Relaxed structures: ZrZn2

In ZrZn2, every Zr atom was replaced by Mg or Hf. Each began in the structure of ZrZn2, and the atoms and the lattice relaxed within its symmetry.

ZrZn2 (Fd-3m), relaxed in rev-vdW-DF2 (Quantum ESPRESSO):
{"group": "Fd-3m", "origin": 2, "cell": {"a": 7.315}, "sites": [["Zn", "16c", 0, 0, 0], ["Zr", "8b", 0.125, 0.125, 0.625]]}

MgZn2 (Fd-3m), relaxed in rev-vdW-DF2 (Quantum ESPRESSO):
{"group": "Fd-3m", "origin": 2, "cell": {"a": 7.29}, "sites": [["Mg", "8b", 0.125, 0.125, 0.625], ["Zn", "16c", 0, 0, 0]]}

HfZn2 (Fd-3m), relaxed in rev-vdW-DF2 (Quantum ESPRESSO):
{"group": "Fd-3m", "origin": 2, "cell": {"a": 7.253}, "sites": [["Hf", "8b", 0.125, 0.125, 0.625], ["Zn", "16c", 0, 0, 0]]}
